Relaxed structures: K2PbSn2Se4

Films of K2PbSn2Se4 with (010) faces were cut to different thicknesses. Each has the bulk's composition, and bare surfaces. Indices refer to the conventional cell of the ordered crystal (C2/m). The in-plane lattice was held at the bulk's, and all atoms relaxed.

The (010) surface of K2PbSn2Se4 (C2/m), 4.2 Å film, relaxed in HSE06:
18
Lattice="15.7152 -0.0268 0 -0.1053 8.6322 0 0 0 15.0753" pbc="T T F"
Pb 7.805 4.303 5.381
Se 10.753 3.577 5.889
Se 4.857 5.028 5.889
Se 7.185 2.178 7.146
Se 8.425 6.428 7.146
Sn 2.847 1.05 7.389
Sn 12.763 7.556 7.389
K 13.576 3.399 7.468
K 2.034 5.206 7.468
K 9.944 0.876 7.607
K 5.666 7.729 7.607
Sn 4.958 3.253 7.686
Sn 10.652 5.352 7.686
Se 0.62 2.125 7.929
Se 14.99 6.48 7.929
Se 12.767 0.699 9.187
Se 2.843 7.907 9.187
Pb 0 0 9.694

The (010) surface of K2PbSn2Se4 (C2/m), 4.2 Å film, relaxed in PBEsol:
18
Lattice="15.3958 -0.0011 0 -0.0892 8.5035 0 0 0 15.0753" pbc="T T F"
Pb 7.653 4.251 5.242
Se 10.567 3.525 5.813
Se 4.739 4.977 5.813
Se 7.057 2.074 6.937
Se 8.25 6.428 6.937
K 9.781 0.883 7.549
Sn 2.763 1.052 7.458
K 13.268 3.367 7.526
K 2.039 5.135 7.526
Sn 12.544 7.45 7.458
K 5.525 7.62 7.549
Sn 4.89 3.199 7.617
Sn 10.416 5.303 7.617
Se 0.597 2.177 8.138
Se 14.71 6.326 8.138
Se 12.482 0.725 9.262
Se 2.825 7.777 9.262
Pb 0 0 9.833

The (010) surface of K2PbSn2Se4 (C2/m), 4.2 Å film, relaxed in r2SCAN:
18
Lattice="15.5329 0.0292 0 -0.0733 8.6306 0 0 0 15.0753" pbc="T T F"
Pb 7.73 4.33 5.262
Se 10.685 3.624 5.833
Se 4.775 5.035 5.833
Se 7.117 2.165 6.992
Se 8.342 6.494 6.992
Sn 2.802 1.069 7.438
Sn 12.657 7.591 7.438
K 9.861 0.898 7.492
K 5.599 7.762 7.492
Sn 4.928 3.261 7.638
K 13.402 3.461 7.583
K 2.058 5.199 7.583
Sn 10.532 5.399 7.638
Se 0.612 2.165 8.084
Se 14.847 6.495 8.084
Se 12.578 0.735 9.242
Se 2.882 7.925 9.242
Pb 0 0 9.814

The (010) surface of K2PbSn2Se4 (C2/m), 6.2 Å film, relaxed in HSE06:
27
Lattice="15.7152 -0.0268 0 -0.1053 8.6322 0 0 0 17.1507" pbc="T T F"
Se 10.751 3.931 6.49
Se 4.859 4.674 6.49
Sn 3.034 1.395 6.64
Se 0.734 2.276 6.603
Pb 7.805 4.303 6.608
Se 14.876 6.329 6.603
Sn 12.576 7.21 6.64
K 10.091 0.868 6.667
K 5.519 7.737 6.667
Pb 0 0 8.575
Se 12.703 0.548 8.575
Se 7.339 2.175 8.575
Sn 4.751 3.191 8.575
K 13.966 3.618 8.575
K 1.644 4.987 8.575
Sn 10.859 5.414 8.575
Se 8.271 6.43 8.575
Se 2.907 8.058 8.575
K 10.091 0.868 10.483
Sn 3.034 1.395 10.511
Se 0.734 2.276 10.548
Pb 7.805 4.303 10.542
Se 14.876 6.329 10.548
Sn 12.576 7.21 10.511
K 5.519 7.737 10.483
Se 10.751 3.931 10.66
Se 4.859 4.674 10.66

The (010) surface of K2PbSn2Se4 (C2/m), 6.2 Å film, relaxed in PBEsol:
27
Lattice="15.3958 -0.0011 0 -0.0892 8.5035 0 0 0 17.1507" pbc="T T F"
Se 10.579 3.9 6.481
Se 4.728 4.602 6.481
Sn 2.979 1.383 6.635
Se 0.677 2.277 6.631
Pb 7.653 4.251 6.636
Se 14.63 6.225 6.631
Sn 12.328 7.119 6.635
K 9.855 0.87 6.679
K 5.451 7.633 6.679
Pb 0 0 8.575
Se 12.419 0.589 8.575
Se 7.232 2.093 8.575
Sn 4.643 3.109 8.575
K 13.657 3.595 8.575
K 1.65 4.908 8.575
Sn 10.663 5.393 8.575
Se 8.074 6.41 8.575
Se 2.888 7.914 8.575
K 9.855 0.87 10.472
Sn 2.979 1.383 10.516
Se 0.677 2.277 10.52
Pb 7.653 4.251 10.515
Se 14.63 6.225 10.52
Sn 12.328 7.119 10.516
K 5.451 7.633 10.472
Se 10.579 3.9 10.67
Se 4.728 4.602 10.67

The (010) surface of K2PbSn2Se4 (C2/m), 6.2 Å film, relaxed in r2SCAN:
27
Lattice="15.5329 0.0292 0 -0.0733 8.6306 0 0 0 17.1507" pbc="T T F"
Se 10.676 3.954 6.501
Se 4.783 4.706 6.501
Sn 3.011 1.392 6.623
Se 0.712 2.288 6.605
Pb 7.73 4.33 6.604
Se 14.748 6.372 6.605
Sn 12.449 7.268 6.623
K 9.924 0.906 6.674
K 5.536 7.754 6.674
Pb 0 0 8.575
Se 12.527 0.601 8.575
Se 7.273 2.184 8.575
Sn 4.672 3.191 8.575
K 13.804 3.653 8.575
K 1.656 5.007 8.575
Sn 10.788 5.469 8.575
Se 8.187 6.475 8.575
Se 2.932 8.059 8.575
K 9.924 0.906 10.477
Sn 3.011 1.392 10.528
Se 0.712 2.288 10.545
Pb 7.73 4.33 10.547
Se 14.748 6.372 10.545
Sn 12.449 7.268 10.528
K 5.536 7.754 10.477
Se 10.676 3.954 10.65
Se 4.783 4.706 10.65

The (010) surface of K2PbSn2Se4 (C2/m), 8.3 Å film, relaxed in HSE06:
36
Lattice="15.7152 -0.0268 0 -0.1053 8.6322 0 0 0 19.226" pbc="T T F"
Pb 7.805 4.303 5.486
Se 10.623 3.232 6.105
Se 4.987 5.374 6.105
K 13.587 2.216 6.151
K 2.023 6.389 6.151
Sn 2.555 1.297 7.072
Sn 13.055 7.308 7.072
Se 6.953 2.263 7.239
Se 8.657 6.342 7.239
Sn 4.631 3.34 7.589
Sn 10.979 5.265 7.589
Se 0.442 2.476 7.95
Se 15.168 6.129 7.95
K 9.596 0.934 8.547
K 6.014 7.671 8.547
Se 12.66 0.235 9.263
Se 2.949 8.37 9.263
Pb 0 0 9.575
Pb 7.805 4.303 9.651
Se 10.86 4.041 9.963
Se 4.75 4.565 9.963
K 13.924 3.342 10.679
K 1.686 5.264 10.679
Se 7.363 1.827 11.276
Se 8.247 6.779 11.276
Sn 3.174 0.963 11.638
Sn 12.436 7.643 11.638
Se 0.852 2.04 11.987
Se 14.758 6.566 11.987
Sn 5.25 3.006 12.154
Sn 10.36 5.6 12.154
Se 12.897 1.044 13.121
K 9.933 2.06 13.075
K 5.677 6.546 13.075
Se 2.713 7.561 13.121
Pb 0 0 13.74

The (010) surface of K2PbSn2Se4 (C2/m), 8.3 Å film, relaxed in PBEsol:
36
Lattice="15.3958 -0.0011 0 -0.0892 8.5035 0 0 0 19.226" pbc="T T F"
Pb 7.653 4.251 5.445
Se 10.408 3.146 6.124
Se 4.899 5.357 6.124
K 13.357 2.223 6.283
K 1.95 6.28 6.283
Sn 2.449 1.28 7.121
Sn 12.857 7.222 7.121
Se 6.853 2.235 7.223
Se 8.453 6.268 7.223
Sn 4.522 3.308 7.593
Sn 10.785 5.195 7.593
Se 0.449 2.555 8.115
Se 14.857 5.947 8.115
K 9.385 0.877 8.57
K 5.922 7.626 8.57
Se 12.399 0.317 9.266
Se 2.908 8.185 9.266
Pb 7.653 4.251 9.54
Pb 0 0 9.686
Se 10.65 3.933 9.96
Se 4.656 4.57 9.96
K 13.664 3.373 10.656
K 1.643 5.129 10.656
Se 7.204 1.696 11.111
Se 8.103 6.807 11.111
Sn 3.131 0.944 11.633
Sn 12.175 7.559 11.633
Se 0.8 2.016 12.003
Se 14.506 6.486 12.003
Sn 5.204 2.971 12.105
Sn 10.102 5.531 12.105
K 9.693 2.027 12.943
K 5.614 6.475 12.943
Se 12.641 1.104 13.102
Se 2.665 7.398 13.102
Pb 0 0 13.781

The (010) surface of K2PbSn2Se4 (C2/m), 8.3 Å film, relaxed in r2SCAN:
36
Lattice="15.5329 0.0292 0 -0.0733 8.6306 0 0 0 19.226" pbc="T T F"
Pb 7.73 4.33 5.431
Se 10.521 3.237 6.109
Se 4.938 5.422 6.109
K 13.469 2.233 6.192
K 1.991 6.427 6.192
Sn 2.498 1.313 7.094
Sn 12.962 7.347 7.094
Se 6.877 2.273 7.176
Se 8.582 6.387 7.176
Sn 4.563 3.369 7.57
Sn 10.896 5.291 7.57
Se 0.434 2.511 8.06
Se 15.025 6.148 8.06
K 9.455 0.939 8.563
K 6.004 7.721 8.563
Se 12.498 0.296 9.264
Se 2.962 8.364 9.264
Pb 7.73 4.33 9.56
Pb 0 0 9.666
Se 10.765 4.063 9.962
Se 4.695 4.597 9.962
K 13.807 3.42 10.663
K 1.652 5.239 10.663
Se 7.296 1.819 11.166
Se 8.164 6.841 11.166
Sn 3.166 0.961 11.656
Sn 12.293 7.699 11.656
Se 0.852 2.057 12.05
Sn 5.232 3.017 12.132
Sn 10.228 5.643 12.132
Se 14.607 6.603 12.05
K 9.794 2.126 13.034
K 5.666 6.534 13.034
Se 12.741 1.122 13.117
Se 2.718 7.538 13.117
Pb 0 0 13.795
